RhAg5Au3 (Imm2)

This crystal was derived from RhAu8 (I4/mmm) by replacing 62.5% of the Au by Ag in an ordered pattern.

How was it computed?
Structure relaxed by r2SCAN in the program VASP. Also run on that structure: vdW-DF3-opt1 (Quantum ESPRESSO). Relaxed separately: PBEsol (GPAW) and the machine-learned potential PET-OMat-S.

Computing times, on virtual CPUs of a shared Intel Xeon server
Method | k-points | One run
r2SCAN (VASP) | 8×8×8 | not given
r2SCAN (GPAW) | 8×8×8 | 7.8 min on 8 CPUs
PBEsol (GPAW) | 8×8×8 | 2.4 min on 8 CPUs
vdW-DF3-opt1 (Quantum ESPRESSO) | 8×8×8 | not given
PET-OMat-S | n/a | under 1 s on 1 CPU
One run is the wall time to compute the 9-atom cell from scratch, at fixed geometry with those k-points, plus any analysis of its bands, orbitals and charges, which differs between methods.

vdW-DF3-opt1 is a nonlocal van der Waals functional of the third generation, whose exchange and kernel were fitted together to molecular dimers. The density of states is a broadened average over interpolated bands, and can be 20% or more from the value at the Fermi level itself.

Where are the atoms?
data_RhAg5Au3
_symmetry_space_group_name_H-M 'Imm2'
_symmetry_Int_Tables_number 44
_cell_length_a 4.121
_cell_length_b 8.595
_cell_length_c 8.601
_cell_angle_alpha 90
_cell_angle_beta 90
_cell_angle_gamma 90
loop_
_atom_site_label
_atom_site_fract_x
_atom_site_fract_y
_atom_site_fract_z
Rh1 0 0 0.002
Ag1 0 0.3348 0.3346
Au1 0 0.3359 0.6629
Ag2 0 0.3314 0.9995
Ag3 0 0 0.3325
Au2 0 0 0.6716

What does the calculation predict?
Formation energy (eV/atom): r2SCAN gives 0.015, PBEsol gives 0.032, PET-OMat-S gives 0.013
Volume per atom (Å³): r2SCAN gives 16.92, PBEsol gives 16.46, PET-OMat-S gives 17.36
Bulk modulus (GPa): PET-OMat-S gives 113
Density of states within 0.4 eV of E_F (states/eV per atom): r2SCAN gives 0.46, PBEsol gives 0.50, vdW-DF3-opt1 gives 0.51

It has no band gap in r2SCAN.

What is known of its stability?
At 0 K, PET-OMat-S finds no imaginary vibration in a supercell of 72 atoms. Its r2SCAN energy of mixing from RhAu8 and RhAg8 in the I4/mmm structure is −53 meV/atom.